Computed properties of Sc3CuGaAl2Ge2 (Amm2)

This crystal was modelled from Sc3RuGaAl2Ge2 (Amm2) by replacing Ru by Cu.

Method
Our DFT code relaxed the cell in r2SCAN, with our DFT code's soft PAW datasets, plane waves to 500 eV, Gaussian smearing of 0.1 eV. A copy was also relaxed with PBEsol (our DFT code).

Computing times, on virtual CPUs of a shared AMD EPYC server
Method | k-points | One run
r2SCAN (our DFT code) | 8×5×5 | 84 s on 1 CPU
PBEsol (our DFT code) | 8×5×5 | 61 s on 1 CPU
rSCAN (GPAW) | 8×5×5 | not given
HSE06 (our DFT code) | 8×5×5 | 2.3 min on 4 CPUs
One run is the wall time to compute the 9-atom cell from scratch, at fixed geometry with those k-points, plus any analysis of its bands, orbitals and charges, which differs between methods.

The resistivity is only the part that phonons cause in a perfect, ordered crystal, by the Boltzmann equation with harmonic phonons and no thermal expansion. In tests, half of 74 compounds measured 1.1 to 2 times r2SCAN's value, or 1.2 to 2.1 times PBEsol's, in part from their defects. A quarter measured more, carbides often several times as much, and a few about a third less than was computed. The mean over directions is the inverse of the mean conductivity, and is near a polycrystal's value.

Properties
Property | r2SCAN | PBEsol
Formation energy (eV/atom) | −0.684 | −0.673
Volume per atom (Å³) | 17.15 | 16.83
Resistivity from phonons at 300 K (mean over directions), in μΩ cm | 34.1 | 33.7
Bulk modulus (GPa) | n/a | 99

It has no band gap in r2SCAN. It has none in HSE06 either.

Stability
At 0 K, r2SCAN finds no imaginary vibration in a supercell of 108 atoms.

Structure
The crystal is orthorhombic (Amm2). Its primitive cell in POSCAR format:
Sc3CuGaAl2Ge2
1.0
3.9352 0 0
0 5.7815 3.3916
0 -5.7815 3.3916
Al Sc Ga Ge Cu
2 3 1 2 1
Direct
0.5 0.8206 0.5837
0.5 0.5837 0.8206
0 0.9853 0.9853
0 0.5753 0.1762
0 0.1762 0.5753
0.5 0.3478 0.3478
0.5 0.2471 0.9092
0.5 0.9092 0.2471
0 0.5874 0.5874